Relaxed structures: Zn5S3Te2

In Zn5S3Te2, one S atom in 12 (site 3 of 3) was replaced by P, Cl or Bi. All runs used one cell of 40 atoms, in which the atoms and the lattice relaxed.

Zn5S3Te2 (R3m), relaxed in r2SCAN+D3(BJ):
{"group": "R3m", "cell": {"a": 4.001, "c": 48.975}, "sites": [["S", "3a", 0, 0, 0.3443], ["S", "3a", 0, 0, 0.5553], ["S", "3a", 0, 0, 0.9498], ["Te", "3a", 0, 0, 0.1547], ["Te", "3a", 0, 0, 0.7466], ["Zn", "3a", 0, 0, 0.2082], ["Zn", "3a", 0, 0, 0.3914], ["Zn", "3a", 0, 0, 0.6028], ["Zn", "3a", 0, 0, 0.7995], ["Zn", "3a", 0, 0, 0.9974]]}

Zn5S3Te2 (R3m), relaxed in HSE06:
{"group": "R3m", "cell": {"a": 4.045, "c": 49.577}, "sites": [["S", "3a", 0, 0, 0.3444], ["S", "3a", 0, 0, 0.5552], ["S", "3a", 0, 0, 0.9499], ["Te", "3a", 0, 0, 0.1546], ["Te", "3a", 0, 0, 0.7467], ["Zn", "3a", 0, 0, 0.2081], ["Zn", "3a", 0, 0, 0.3915], ["Zn", "3a", 0, 0, 0.6027], ["Zn", "3a", 0, 0, 0.7996], ["Zn", "3a", 0, 0, 0.9973]]}

Zn5S3Te2 (R3m), relaxed in PBEsol0:
{"group": "R3m", "cell": {"a": 3.993, "c": 48.968}, "sites": [["S", "3a", 0, 0, 0.3443], ["S", "3a", 0, 0, 0.5552], ["S", "3a", 0, 0, 0.9498], ["Te", "3a", 0, 0, 0.1547], ["Te", "3a", 0, 0, 0.7467], ["Zn", "3a", 0, 0, 0.2082], ["Zn", "3a", 0, 0, 0.3914], ["Zn", "3a", 0, 0, 0.6028], ["Zn", "3a", 0, 0, 0.7996], ["Zn", "3a", 0, 0, 0.9973]]}

P substituting for S (site 3 of 3) in Zn5S3Te2 (R3m), 1 in 12, spin-polarized, relaxed in r2SCAN:
{"group": "R3m", "cell": {"a": 7.997, "c": 49.639}, "sites": [["P", "3a", 0, 0, 0.6556], ["S", "3a", 0, 0, 0.05], ["S", "3a", 0, 0, 0.4451], ["S", "9b", 0.0024, 0.5012, 0.0505], ["S", "9b", 0.1669, 0.3339, 0.9894], ["S", "9b", 0.167, 0.334, 0.7777], ["Te", "3a", 0, 0, 0.2537], ["Te", "3a", 0, 0, 0.8443], ["Te", "9b", 0.0009, 0.5005, 0.8451], ["Te", "9b", 0.1668, 0.3336, 0.586], ["Zn", "3a", 0, 0, 0.0026], ["Zn", "3a", 0, 0, 0.2013], ["Zn", "3a", 0, 0, 0.3973], ["Zn", "3a", 0, 0, 0.6104], ["Zn", "3a", 0, 0, 0.7905], ["Zn", "9b", 0.0005, 0.5002, 0.7911], ["Zn", "9b", 0.0013, 0.5007, 0.3966], ["Zn", "9b", 0.0021, 0.501, 0.6102], ["Zn", "9b", 0.1676, 0.3352, 0.5339], ["Zn", "9b", 0.1732, 0.3463, 0.3359]]}

P substituting for S (site 3 of 3) in Zn5S3Te2 (R3m), 1 in 12, spin-polarized, relaxed in PBEsol:
{"group": "R3m", "cell": {"a": 7.934, "c": 49.352}, "sites": [["P", "3a", 0, 0, 0.1557], ["S", "3a", 0, 0, 0.55], ["S", "3a", 0, 0, 0.9451], ["S", "9b", 0.0026, 0.5013, 0.5505], ["S", "9b", 0.167, 0.334, 0.2777], ["S", "9b", 0.1671, 0.3342, 0.4895], ["Te", "3a", 0, 0, 0.3441], ["Te", "3a", 0, 0, 0.7537], ["Te", "9b", 0.0011, 0.5005, 0.345], ["Te", "9b", 0.1667, 0.3335, 0.0859], ["Zn", "3a", 0, 0, 0.1104], ["Zn", "3a", 0, 0, 0.2904], ["Zn", "3a", 0, 0, 0.5026], ["Zn", "3a", 0, 0, 0.7014], ["Zn", "3a", 0, 0, 0.8974], ["Zn", "9b", 0.0006, 0.5003, 0.2911], ["Zn", "9b", 0.0013, 0.5007, 0.8966], ["Zn", "9b", 0.0024, 0.5012, 0.1103], ["Zn", "9b", 0.1677, 0.3355, 0.0339], ["Zn", "9b", 0.1726, 0.3451, 0.8359]]}

P substituting for S (site 3 of 3) in Zn5S3Te2 (R3m), 1 in 12, spin-polarized, relaxed in r2SCAN+D3(BJ):
{"group": "R3m", "cell": {"a": 7.949, "c": 49.37}, "sites": [["P", "3a", 0, 0, 0.6557], ["S", "3a", 0, 0, 0.0501], ["S", "3a", 0, 0, 0.4451], ["S", "9b", 0.0025, 0.5013, 0.0506], ["S", "9b", 0.167, 0.334, 0.7777], ["S", "9b", 0.1671, 0.3341, 0.9895], ["Te", "3a", 0, 0, 0.2537], ["Te", "3a", 0, 0, 0.8441], ["Te", "9b", 0.001, 0.5005, 0.845], ["Te", "9b", 0.1668, 0.3336, 0.5859], ["Zn", "3a", 0, 0, 0.0026], ["Zn", "3a", 0, 0, 0.2014], ["Zn", "3a", 0, 0, 0.3973], ["Zn", "3a", 0, 0, 0.6104], ["Zn", "3a", 0, 0, 0.7904], ["Zn", "9b", 0.0005, 0.5003, 0.7911], ["Zn", "9b", 0.0013, 0.5007, 0.3965], ["Zn", "9b", 0.0022, 0.5011, 0.6103], ["Zn", "9b", 0.1677, 0.3354, 0.5339], ["Zn", "9b", 0.1729, 0.3458, 0.3359]]}

Cl substituting for S (site 3 of 3) in Zn5S3Te2 (R3m), 1 in 12, relaxed in r2SCAN:
{"group": "R3m", "cell": {"a": 8.136, "c": 49.139}, "sites": [["Cl", "3a", 0, 0, 0.6552], ["S", "3a", 0, 0, 0.0505], ["S", "3a", 0, 0, 0.4452], ["S", "9b", 0.001, 0.5005, 0.6555], ["S", "9b", 0.1668, 0.3336, 0.7783], ["S", "9b", 0.1671, 0.3342, 0.3841], ["Te", "3a", 0, 0, 0.2531], ["Te", "3a", 0, 0, 0.8454], ["Te", "9b", 0.1668, 0.3337, 0.1788], ["Te", "9b", 0.1685, 0.3369, 0.5868], ["Zn", "3a", 0, 0, 0.0033], ["Zn", "3a", 0, 0, 0.1995], ["Zn", "3a", 0, 0, 0.3979], ["Zn", "3a", 0, 0, 0.6054], ["Zn", "3a", 0, 0, 0.7911], ["Zn", "9b", 0.0004, 0.5002, 0.7912], ["Zn", "9b", 0.0391, 0.5195, 0.0045], ["Zn", "9b", 0.1669, 0.3337, 0.5331], ["Zn", "9b", 0.1676, 0.3352, 0.7307], ["Zn", "9b", 0.1681, 0.3362, 0.9415]]}

Cl substituting for S (site 3 of 3) in Zn5S3Te2 (R3m), 1 in 12, relaxed in PBEsol:
{"group": "R3m", "cell": {"a": 8.072, "c": 48.856}, "sites": [["Cl", "3a", 0, 0, 0.6553], ["S", "3a", 0, 0, 0.0507], ["S", "3a", 0, 0, 0.4451], ["S", "9b", 0.0019, 0.501, 0.6555], ["S", "9b", 0.1667, 0.3334, 0.7785], ["S", "9b", 0.1673, 0.3346, 0.3841], ["Te", "3a", 0, 0, 0.2529], ["Te", "3a", 0, 0, 0.8453], ["Te", "9b", 0.1669, 0.3339, 0.1787], ["Te", "9b", 0.1687, 0.3374, 0.5867], ["Zn", "3a", 0, 0, 0.0035], ["Zn", "3a", 0, 0, 0.1995], ["Zn", "3a", 0, 0, 0.3977], ["Zn", "3a", 0, 0, 0.6054], ["Zn", "3a", 0, 0, 0.7912], ["Zn", "9b", 0, 0.5, 0.7911], ["Zn", "9b", 0.0347, 0.5174, 0.0043], ["Zn", "9b", 0.1668, 0.3336, 0.5332], ["Zn", "9b", 0.1674, 0.3348, 0.7309], ["Zn", "9b", 0.1683, 0.3366, 0.9416]]}

Cl substituting for S (site 3 of 3) in Zn5S3Te2 (R3m), 1 in 12, relaxed in r2SCAN+D3(BJ):
{"group": "R3m", "cell": {"a": 8.085, "c": 48.84}, "sites": [["Cl", "3a", 0, 0, 0.6555], ["S", "3a", 0, 0, 0.0505], ["S", "3a", 0, 0, 0.4453], ["S", "9b", 0.0014, 0.5007, 0.6555], ["S", "9b", 0.1668, 0.3336, 0.7783], ["S", "9b", 0.1672, 0.3343, 0.3841], ["Te", "3a", 0, 0, 0.2531], ["Te", "3a", 0, 0, 0.8453], ["Te", "9b", 0.1668, 0.3337, 0.1787], ["Te", "9b", 0.1683, 0.3367, 0.5868], ["Zn", "3a", 0, 0, 0.0032], ["Zn", "3a", 0, 0, 0.1996], ["Zn", "3a", 0, 0, 0.3978], ["Zn", "3a", 0, 0, 0.6057], ["Zn", "3a", 0, 0, 0.791], ["Zn", "9b", 0.0005, 0.5003, 0.7912], ["Zn", "9b", 0.0379, 0.5189, 0.0044], ["Zn", "9b", 0.1668, 0.3336, 0.5331], ["Zn", "9b", 0.1676, 0.3351, 0.7306], ["Zn", "9b", 0.168, 0.3361, 0.9415]]}

Cl substituting for S (site 3 of 3) in Zn5S3Te2 (R3m), 1 in 12, relaxed in HSE06:
{"group": "R3m", "cell": {"a": 8.177, "c": 49.638}, "sites": [["Cl", "3a", 0, 0, 0.8455], ["S", "3a", 0, 0, 0.0546], ["S", "3a", 0, 0, 0.4494], ["S", "9b", 0.0001, 0.5001, 0.055], ["S", "9b", 0.0005, 0.5002, 0.4495], ["S", "9b", 0.1674, 0.3348, 0.178], ["Te", "3a", 0, 0, 0.2469], ["Te", "3a", 0, 0, 0.6547], ["Te", "9b", 0.0002, 0.5001, 0.6543], ["Te", "9b", 0.005, 0.5025, 0.2467], ["Zn", "3a", 0, 0, 0.1017], ["Zn", "3a", 0, 0, 0.3003], ["Zn", "3a", 0, 0, 0.4965], ["Zn", "3a", 0, 0, 0.7086], ["Zn", "3a", 0, 0, 0.8956], ["Zn", "9b", 0.0009, 0.5004, 0.3002], ["Zn", "9b", 0.0014, 0.5007, 0.1023], ["Zn", "9b", 0.0033, 0.5017, 0.8918], ["Zn", "9b", 0.167, 0.3339, 0.0417], ["Zn", "9b", 0.1829, 0.3658, 0.8293]]}

Bi substituting for S (site 3 of 3) in Zn5S3Te2 (R3m), 1 in 12, spin-polarized, relaxed in r2SCAN:
{"group": "R3m", "cell": {"a": 8.08, "c": 49.842}, "sites": [["Bi", "3a", 0, 0, 0.6538], ["S", "3a", 0, 0, 0.0502], ["S", "3a", 0, 0, 0.4469], ["S", "9b", 0.0015, 0.5007, 0.6557], ["S", "9b", 0.0067, 0.5033, 0.052], ["S", "9b", 0.1676, 0.3351, 0.7779], ["Te", "3a", 0, 0, 0.254], ["Te", "3a", 0, 0, 0.843], ["Te", "9b", 0.0023, 0.5012, 0.8455], ["Te", "9b", 0.1715, 0.343, 0.5846], ["Zn", "3a", 0, 0, 0.0033], ["Zn", "3a", 0, 0, 0.2013], ["Zn", "3a", 0, 0, 0.4001], ["Zn", "3a", 0, 0, 0.6025], ["Zn", "3a", 0, 0, 0.7902], ["Zn", "9b", 0.0008, 0.5004, 0.6092], ["Zn", "9b", 0.0022, 0.5011, 0.7921], ["Zn", "9b", 0.0205, 0.5103, 0.0048], ["Zn", "9b", 0.1669, 0.3338, 0.7307], ["Zn", "9b", 0.1695, 0.3389, 0.5324]]}

Bi substituting for S (site 3 of 3) in Zn5S3Te2 (R3m), 1 in 12, spin-polarized, relaxed in PBEsol:
{"group": "R3m", "cell": {"a": 8.014, "c": 49.561}, "sites": [["Bi", "3a", 0, 0, 0.3463], ["S", "3a", 0, 0, 0.553], ["S", "3a", 0, 0, 0.9498], ["S", "9b", 0.002, 0.501, 0.5555], ["S", "9b", 0.1675, 0.3349, 0.6775], ["S", "9b", 0.1699, 0.3399, 0.2813], ["Te", "3a", 0, 0, 0.1574], ["Te", "3a", 0, 0, 0.7459], ["Te", "9b", 0.0108, 0.5054, 0.7488], ["Te", "9b", 0.1679, 0.3358, 0.4879], ["Zn", "3a", 0, 0, 0.2101], ["Zn", "3a", 0, 0, 0.3978], ["Zn", "3a", 0, 0, 0.5999], ["Zn", "3a", 0, 0, 0.7984], ["Zn", "3a", 0, 0, 0.9967], ["Zn", "9b", 0.0004, 0.5002, 0.6028], ["Zn", "9b", 0.0065, 0.5033, 0.8008], ["Zn", "9b", 0.1671, 0.3341, 0.7238], ["Zn", "9b", 0.1679, 0.3358, 0.5413], ["Zn", "9b", 0.1768, 0.3536, 0.3286]]}

Bi substituting for S (site 3 of 3) in Zn5S3Te2 (R3m), 1 in 12, spin-polarized, relaxed in r2SCAN+D3(BJ):
{"group": "R3m", "cell": {"a": 8.03, "c": 49.586}, "sites": [["Bi", "3a", 0, 0, 0.6539], ["S", "3a", 0, 0, 0.0502], ["S", "3a", 0, 0, 0.447], ["S", "9b", 0.0015, 0.5008, 0.6558], ["S", "9b", 0.0067, 0.5033, 0.052], ["S", "9b", 0.1676, 0.3353, 0.7779], ["Te", "3a", 0, 0, 0.2541], ["Te", "3a", 0, 0, 0.8427], ["Te", "9b", 0.0025, 0.5012, 0.8455], ["Te", "9b", 0.1716, 0.3433, 0.5846], ["Zn", "3a", 0, 0, 0.0033], ["Zn", "3a", 0, 0, 0.2015], ["Zn", "3a", 0, 0, 0.4001], ["Zn", "3a", 0, 0, 0.6025], ["Zn", "3a", 0, 0, 0.7899], ["Zn", "9b", 0.0011, 0.5005, 0.6093], ["Zn", "9b", 0.0024, 0.5012, 0.7921], ["Zn", "9b", 0.0204, 0.5102, 0.0048], ["Zn", "9b", 0.1669, 0.3338, 0.7305], ["Zn", "9b", 0.1697, 0.3394, 0.5325]]}

Bi substituting for S (site 3 of 3) in Zn5S3Te2 (R3m), 1 in 12, spin-polarized, relaxed in PBEsol0:
{"group": "R3m", "cell": {"a": 8.013, "c": 49.576}, "sites": [["Bi", "3a", 0, 0, 0.8464], ["S", "3a", 0, 0, 0.053], ["S", "3a", 0, 0, 0.4497], ["S", "9b", 0.0018, 0.5009, 0.0554], ["S", "9b", 0.1674, 0.3348, 0.1775], ["S", "9b", 0.1699, 0.3397, 0.7813], ["Te", "3a", 0, 0, 0.2461], ["Te", "3a", 0, 0, 0.6571], ["Te", "9b", 0.011, 0.5055, 0.2489], ["Te", "9b", 0.1679, 0.3358, 0.9879], ["Zn", "3a", 0, 0, 0.0999], ["Zn", "3a", 0, 0, 0.2987], ["Zn", "3a", 0, 0, 0.4967], ["Zn", "3a", 0, 0, 0.7098], ["Zn", "3a", 0, 0, 0.8977], ["Zn", "9b", 0.0004, 0.5002, 0.1027], ["Zn", "9b", 0.0057, 0.5029, 0.301], ["Zn", "9b", 0.1669, 0.3337, 0.2239], ["Zn", "9b", 0.1678, 0.3356, 0.0412], ["Zn", "9b", 0.1766, 0.3532, 0.8285]]}
